Relaxed structures: ZnSiO3

In ZnSiO3, one Zn atom in 8 was replaced by Co or Ge. All runs used one cell of 40 atoms, in which the atoms and the lattice relaxed.

ZnSiO3 (R-3), relaxed in AM05 (SIESTA):
{"group": "R-3", "cell": {"a": 4.779, "c": 13.72}, "sites": [["O", "18f", 0.0098, 0.3838, 0.9269], ["Si", "6c", 0, 0, 0.3396], ["Zn", "6c", 0, 0, 0.1295]]}

Co substituting for Zn in ZnSiO3 (R-3), 1 in 8, spin-polarized, relaxed in HSE06 (our DFT code):
{"group": "R3", "cell": {"a": 9.485, "c": 13.816}, "sites": [["Co", "3a", 0, 0, 0.1366], ["O", "9b", 0.0046, 0.6911, 0.0712], ["O", "9b", 0.0047, 0.19, 0.0707], ["O", "9b", 0.02, 0.1623, 0.7381], ["O", "9b", 0.024, 0.3531, 0.5949], ["O", "9b", 0.0245, 0.8533, 0.5951], ["O", "9b", 0.1464, 0.6713, 0.5945], ["O", "9b", 0.1617, 0.1424, 0.262], ["O", "9b", 0.1714, 0.0246, 0.4051], ["Si", "3a", 0, 0, 0.3406], ["Si", "3a", 0, 0, 0.6606], ["Si", "9b", 0.0005, 0.5003, 0.6605], ["Si", "9b", 0.1667, 0.3337, 0.6726], ["Zn", "3a", 0, 0, 0.8688], ["Zn", "9b", 0.1667, 0.8328, 0.4648], ["Zn", "9b", 0.1669, 0.3339, 0.2015]]}

Co substituting for Zn in ZnSiO3 (R-3), 1 in 8, spin-polarized, relaxed in PBEsol (our DFT code):
{"group": "R3", "cell": {"a": 9.51, "c": 13.764}, "sites": [["Co", "3a", 0, 0, 0.1373], ["O", "9b", 0.0047, 0.1884, 0.0711], ["O", "9b", 0.0049, 0.6908, 0.0719], ["O", "9b", 0.0198, 0.1623, 0.7389], ["O", "9b", 0.0238, 0.3527, 0.5944], ["O", "9b", 0.024, 0.8526, 0.5944], ["O", "9b", 0.1465, 0.6714, 0.5935], ["O", "9b", 0.1613, 0.1423, 0.2615], ["O", "9b", 0.1719, 0.0244, 0.406], ["Si", "3a", 0, 0, 0.341], ["Si", "3a", 0, 0, 0.6603], ["Si", "9b", 0.0007, 0.5003, 0.6603], ["Si", "9b", 0.1667, 0.833, 0.6728], ["Zn", "3a", 0, 0, 0.8689], ["Zn", "9b", 0.0005, 0.5003, 0.8679], ["Zn", "9b", 0.1667, 0.8328, 0.4649]]}

Co substituting for Zn in ZnSiO3 (R-3), 1 in 8, spin-polarized, relaxed in r2SCAN (our DFT code):
{"group": "R3", "cell": {"a": 9.492, "c": 13.78}, "sites": [["Co", "3a", 0, 0, 0.1369], ["O", "9b", 0.0046, 0.6908, 0.0716], ["O", "9b", 0.0047, 0.1897, 0.071], ["O", "9b", 0.0197, 0.1623, 0.7384], ["O", "9b", 0.0237, 0.3529, 0.5946], ["O", "9b", 0.0242, 0.853, 0.5947], ["O", "9b", 0.1467, 0.6713, 0.5942], ["O", "9b", 0.1617, 0.1427, 0.2618], ["O", "9b", 0.1715, 0.0243, 0.4055], ["Si", "3a", 0, 0, 0.341], ["Si", "3a", 0, 0, 0.6602], ["Si", "9b", 0.0005, 0.5003, 0.6602], ["Si", "9b", 0.1667, 0.3336, 0.6729], ["Zn", "3a", 0, 0, 0.8682], ["Zn", "9b", 0.1667, 0.8328, 0.4653], ["Zn", "9b", 0.1667, 0.8333, 0.2009]]}

Co substituting for Zn in ZnSiO3 (R-3), 1 in 8, spin-polarized, relaxed in r2SCAN+rVV10 (our DFT code):
{"group": "R3", "cell": {"a": 9.477, "c": 13.721}, "sites": [["Co", "3a", 0, 0, 0.1372], ["O", "9b", 0.0046, 0.6908, 0.0719], ["O", "9b", 0.0047, 0.1897, 0.0713], ["O", "9b", 0.0197, 0.1623, 0.7387], ["O", "9b", 0.0237, 0.3528, 0.5943], ["O", "9b", 0.0241, 0.8529, 0.5944], ["O", "9b", 0.1467, 0.6713, 0.5939], ["O", "9b", 0.1617, 0.1428, 0.2616], ["O", "9b", 0.1715, 0.0243, 0.4058], ["Si", "3a", 0, 0, 0.3412], ["Si", "3a", 0, 0, 0.66], ["Si", "9b", 0.0005, 0.5003, 0.66], ["Si", "9b", 0.1667, 0.3336, 0.6731], ["Zn", "3a", 0, 0, 0.8679], ["Zn", "9b", 0.1667, 0.8333, 0.2006], ["Zn", "9b", 0.1667, 0.8329, 0.4657]]}

Ge substituting for Zn in ZnSiO3 (R-3), 1 in 8, relaxed in HSE06 (our DFT code):
{"group": "R3", "cell": {"a": 9.492, "c": 14.229}, "sites": [["Ge", "3a", 0, 0, 0.1278], ["O", "9b", 0.0003, 0.3139, 0.928], ["O", "9b", 0.0035, 0.1881, 0.0624], ["O", "9b", 0.0185, 0.1625, 0.7352], ["O", "9b", 0.0254, 0.8549, 0.5961], ["O", "9b", 0.0285, 0.6668, 0.738], ["O", "9b", 0.1449, 0.6722, 0.593], ["O", "9b", 0.163, 0.151, 0.2748], ["O", "9b", 0.1747, 0.0272, 0.41], ["Si", "3a", 0, 0, 0.3454], ["Si", "3a", 0, 0, 0.6614], ["Si", "9b", 0.0018, 0.4992, 0.3345], ["Si", "9b", 0.1648, 0.8309, 0.995], ["Zn", "3a", 0, 0, 0.8703], ["Zn", "9b", 0.1636, 0.8287, 0.4601], ["Zn", "9b", 0.1653, 0.8311, 0.2045]]}

Ge substituting for Zn in ZnSiO3 (R-3), 1 in 8, relaxed in PBEsol (our DFT code):
{"group": "R3", "cell": {"a": 9.53, "c": 14.106}, "sites": [["Ge", "3a", 0, 0, 0.1314], ["O", "9b", 0.0009, 0.6947, 0.0724], ["O", "9b", 0.0038, 0.1919, 0.0647], ["O", "9b", 0.0181, 0.1618, 0.7362], ["O", "9b", 0.02, 0.3526, 0.5931], ["O", "9b", 0.0251, 0.8544, 0.5951], ["O", "9b", 0.1459, 0.6721, 0.593], ["O", "9b", 0.1629, 0.1505, 0.2724], ["O", "9b", 0.1736, 0.026, 0.4098], ["Si", "3a", 0, 0, 0.3455], ["Si", "3a", 0, 0, 0.6611], ["Si", "9b", 0.0019, 0.4993, 0.3354], ["Si", "9b", 0.1655, 0.8316, 0.9944], ["Zn", "3a", 0, 0, 0.8695], ["Zn", "9b", 0.1643, 0.8292, 0.4611], ["Zn", "9b", 0.1659, 0.8308, 0.2032]]}

Ge substituting for Zn in ZnSiO3 (R-3), 1 in 8, relaxed in r2SCAN (our DFT code):
{"group": "R3", "cell": {"a": 9.499, "c": 14.175}, "sites": [["Ge", "3a", 0, 0, 0.128], ["O", "9b", 0.0004, 0.3144, 0.9274], ["O", "9b", 0.0036, 0.1885, 0.0627], ["O", "9b", 0.018, 0.1623, 0.7356], ["O", "9b", 0.0251, 0.8546, 0.5957], ["O", "9b", 0.0284, 0.6669, 0.7385], ["O", "9b", 0.1453, 0.6723, 0.5926], ["O", "9b", 0.1629, 0.1516, 0.2748], ["O", "9b", 0.1747, 0.0269, 0.4107], ["Si", "3a", 0, 0, 0.346], ["Si", "3a", 0, 0, 0.661], ["Si", "9b", 0.002, 0.4992, 0.3348], ["Si", "9b", 0.1648, 0.8308, 0.9946], ["Zn", "3a", 0, 0, 0.8687], ["Zn", "9b", 0.1635, 0.8287, 0.4613], ["Zn", "9b", 0.1649, 0.831, 0.2033]]}

Ge substituting for Zn in ZnSiO3 (R-3), 1 in 8, relaxed in r2SCAN+rVV10 (our DFT code):
{"group": "R3", "cell": {"a": 9.484, "c": 14.097}, "sites": [["Ge", "3a", 0, 0, 0.1287], ["O", "9b", 0.0003, 0.3143, 0.9269], ["O", "9b", 0.0037, 0.1892, 0.0633], ["O", "9b", 0.0179, 0.1621, 0.7359], ["O", "9b", 0.0251, 0.8544, 0.5953], ["O", "9b", 0.0283, 0.6668, 0.739], ["O", "9b", 0.1455, 0.6723, 0.5925], ["O", "9b", 0.1629, 0.1518, 0.2744], ["O", "9b", 0.1746, 0.0268, 0.4108], ["Si", "3a", 0, 0, 0.3462], ["Si", "3a", 0, 0, 0.6607], ["Si", "9b", 0.0021, 0.4993, 0.3351], ["Si", "9b", 0.1649, 0.8309, 0.9943], ["Zn", "3a", 0, 0, 0.8679], ["Zn", "9b", 0.1636, 0.8289, 0.462], ["Zn", "9b", 0.1649, 0.8311, 0.2025]]}

Ge substituting for Zn in ZnSiO3 (R-3), 1 in 8, relaxed in AM05 (SIESTA):
{"group": "R3", "cell": {"a": 9.578, "c": 14.036}, "sites": [["Ge", "3a", 0, 0, 0.1329], ["O", "9b", 0.0011, 0.6953, 0.0732], ["O", "9b", 0.0043, 0.1956, 0.0667], ["O", "9b", 0.0187, 0.1611, 0.737], ["O", "9b", 0.0215, 0.354, 0.5918], ["O", "9b", 0.0269, 0.8556, 0.5939], ["O", "9b", 0.1456, 0.6722, 0.5927], ["O", "9b", 0.1624, 0.15, 0.2711], ["O", "9b", 0.1733, 0.0271, 0.4103], ["Si", "3a", 0, 0, 0.3456], ["Si", "3a", 0, 0, 0.6608], ["Si", "9b", 0.0016, 0.4988, 0.3356], ["Si", "9b", 0.1655, 0.8317, 0.9944], ["Zn", "3a", 0, 0, 0.8706], ["Zn", "9b", 0.1644, 0.8298, 0.4592], ["Zn", "9b", 0.1671, 0.8306, 0.2042]]}
